Relaxed structures: NbMoN2

Films of NbMoN2 with (11-20) faces were cut to different thicknesses. Each has the bulk's composition, and bare surfaces. The in-plane lattice was held at the bulk's, and all atoms relaxed.

The (11-20) surface of NbMoN2 (P3m1), 4.4 Å film, relaxed in PBE:
24
Lattice="11.522 0 0 0 5.0248 0 0 0 15.901" pbc="T T F"
Nb 8.696 2.313 6.546
N 7.183 0.928 6.564
N 10.157 0.97 6.621
Nb 5.717 2.469 6.621
N 4.327 4.099 6.573
N 1.398 4.158 6.59
Mo 0.042 2.623 6.712
Mo 2.845 2.693 6.769
Mo 2.886 0.014 7.951
Nb 8.65 0.018 7.951
N 1.335 1.569 7.951
N 4.36 1.581 7.951
N 7.255 3.324 7.951
N 9.976 3.364 7.951
Mo 0.026 4.965 7.951
Nb 5.76 4.955 7.951
Mo 2.845 2.693 9.132
Mo 0.042 2.623 9.189
N 7.183 0.928 9.337
N 10.157 0.97 9.28
Nb 5.717 2.469 9.28
N 4.327 4.099 9.328
N 1.398 4.158 9.311
Nb 8.696 2.313 9.355

The (11-20) surface of NbMoN2 (P3m1), 5.8 Å film, relaxed in PBE:
32
Lattice="11.522 0 0 0 5.0248 0 0 0 17.3515" pbc="T T F"
Nb 8.697 2.392 6.548
N 7.195 0.97 6.584
N 10.171 0.968 6.625
N 1.39 4.12 6.63
N 4.286 4.092 6.628
Nb 5.699 2.459 6.676
Mo 2.856 2.655 6.695
Mo 0.06 2.51 6.87
N 7.262 3.392 7.81
Nb 8.642 0.045 7.907
N 1.549 1.582 7.923
N 4.242 1.607 7.865
N 9.995 3.424 7.87
Mo 0.001 5.022 7.874
Mo 2.867 4.979 7.925
Nb 5.742 5.006 7.866
Mo 2.867 2.466 9.427
Nb 8.642 2.558 9.444
N 1.549 4.095 9.428
N 7.262 0.879 9.542
N 9.995 0.912 9.482
Mo 0.001 2.51 9.478
Nb 5.742 2.494 9.485
N 4.242 4.12 9.486
Mo 0.06 5.023 10.481
Mo 2.856 0.142 10.656
N 1.39 1.608 10.722
N 4.286 1.579 10.724
N 10.171 3.48 10.727
Nb 5.699 4.971 10.675
N 7.195 3.483 10.768
Nb 8.697 4.904 10.804

The (11-20) surface of NbMoN2 (P3m1), 7.3 Å film, relaxed in PBE:
40
Lattice="11.522 0 0 0 5.0248 0 0 0 18.802" pbc="T T F"
Nb 8.67 2.397 6.511
N 10.162 0.941 6.566
N 7.2 0.981 6.566
Nb 5.685 2.502 6.633
N 4.276 4.119 6.598
Mo 2.81 2.673 6.671
N 1.389 4.091 6.662
Mo 0.038 2.379 6.763
Nb 5.748 0.011 7.825
Mo 0.027 0.049 7.905
Nb 8.66 0.029 7.89
N 4.229 1.657 7.927
N 7.256 3.378 7.851
N 10.079 3.377 7.889
Mo 2.871 5.009 7.942
N 1.54 1.629 7.986
N 7.257 0.829 9.401
N 10.051 0.831 9.401
Mo 0.014 2.453 9.401
Mo 2.879 2.498 9.401
Nb 5.748 2.517 9.401
Nb 8.66 2.514 9.401
N 1.494 4.161 9.401
N 4.251 4.202 9.401
N 1.54 1.629 10.816
Mo 0.027 0.049 10.897
Nb 8.66 0.029 10.912
N 4.229 1.657 10.875
N 10.079 3.377 10.913
Mo 2.871 5.009 10.86
Nb 5.748 0.011 10.977
N 7.256 3.378 10.951
Mo 0.038 2.379 12.04
Mo 2.81 2.673 12.131
N 1.389 4.091 12.14
N 10.162 0.941 12.236
N 7.2 0.981 12.236
Nb 5.685 2.502 12.169
N 4.276 4.119 12.204
Nb 8.67 2.397 12.291
